CaHfAu2Sn4 (P4/mmm)

CaHfAu2Sn4 was built from CaHfAg2Sn4 (P4/mmm; itself made from TbAgSn2 by substitution) by replacing Ag by Au.

Structure relaxed by PBEsol in the program VASP. Relaxed separately: the machine-learned potential PET-OMAD-S.

Computing times, on virtual CPUs of a shared server
Method | k-points | One run
PBEsol (VASP) | 8×8×5 | not given
rSCAN (GPAW) | 8×8×5 | 4.7 min on 8 CPUs
PET-OMAD-S | n/a | under 1 s on 1 CPU
One run is the wall time to compute the 8-atom cell from scratch, at fixed geometry with those k-points, plus any analysis of its bands, orbitals and charges, which differs between methods.

The density of states is a broadened average over interpolated bands, and can be 20% or more from the value at the Fermi level itself.

Property | Method and value
Formation energy (eV/atom) | PBEsol gives −0.389, PET-OMAD-S gives −0.406
Volume per atom (Å³) | PBEsol gives 21.78, PET-OMAD-S gives 21.60
Bulk modulus (GPa) | PET-OMAD-S gives 75
Density of states at E_F (states/eV per atom) | PBEsol gives 0.48
Highest phonon at Γ (cm⁻¹) | PET-OMAD-S gives 215

It has no band gap in PBEsol. Local-orbital rev-vdW-DF2 in the program CP2K disagrees on the volume per atom, giving 23.35 Å³.

At 0 K, PET-OMAD-S finds a vibration that is very soft or unstable.

The crystal is tetragonal (P4/mmm). Its primitive cell in extended XYZ format, in Å:
8
Lattice="3.1997 0 3.1997 3.1997 0 -3.1997 0 8.5113 0" pbc="T T T"
Ca 0 4.256 0
Au 3.2 0 0
Au 3.2 4.256 0
Sn 1.6 2.021 -1.6
Sn 1.6 2.021 1.6
Sn 1.6 6.49 -1.6
Sn 1.6 6.49 1.6
Hf 0 0 0